Crystal record: KNa6Sb (R-3m)

KNa6Sb was derived from CsNa6Sb (R-3m; itself made from CsK3 by substitution) by replacing Cs by K.

VASP relaxed the cell in PBEsol, with PBE PAW potentials (Na_pv, K_sv, Sb), a 520 eV cutoff, Gaussian smearing of 0.1 eV. That geometry also served for LAK (VASP). A copy was also relaxed with the machine-learned potential PET-OMat-S.

Computing times, on virtual CPUs of a shared Intel Xeon server
Method | k-points | One run
PBEsol (VASP) | 8×8×8 | 2.7 min on 4 CPUs
LAK (VASP) | 8×8×8 | 21 min on 4 CPUs
PET-OMat-S | n/a | under 1 s on 1 CPU
One run is the wall time to compute the 8-atom cell from scratch, at fixed geometry with those k-points, plus any analysis of its bands, orbitals and charges, which differs between methods.

A machine-learned potential finds that this structure, once disturbed, distorts and gains at least 38 meV per atom. The density of states is a broadened average over interpolated bands, and can be 20% or more from the value at the Fermi level itself.

data_KNa6Sb
_symmetry_space_group_name_H-M 'R-3m'
_symmetry_Int_Tables_number 166
_cell_length_a 5.375
_cell_length_b 5.375
_cell_length_c 35.141
_cell_angle_alpha 90
_cell_angle_beta 90
_cell_angle_gamma 120
loop_
_atom_site_label
_atom_site_fract_x
_atom_site_fract_y
_atom_site_fract_z
Na1 0 0 0.4067
Na2 0 0 0.1368
Na3 0 0 0.2288
Sb1 0 0 0.5
K1 0 0 0

Property | Method and value
Formation energy (eV/atom) | PBEsol gives −0.126, PET-OMat-S gives −0.124
Volume per atom (Å³) | PBEsol gives 36.63, PET-OMat-S gives 37.41
Density of states at E_F (states/eV per atom) | PBEsol gives 0.27, LAK gives 0.21

It has no band gap in PBEsol, and the states at the Fermi level are mainly Na s and Sb p.

At 0 K, PET-OMat-S finds almost no stiffness against one strain.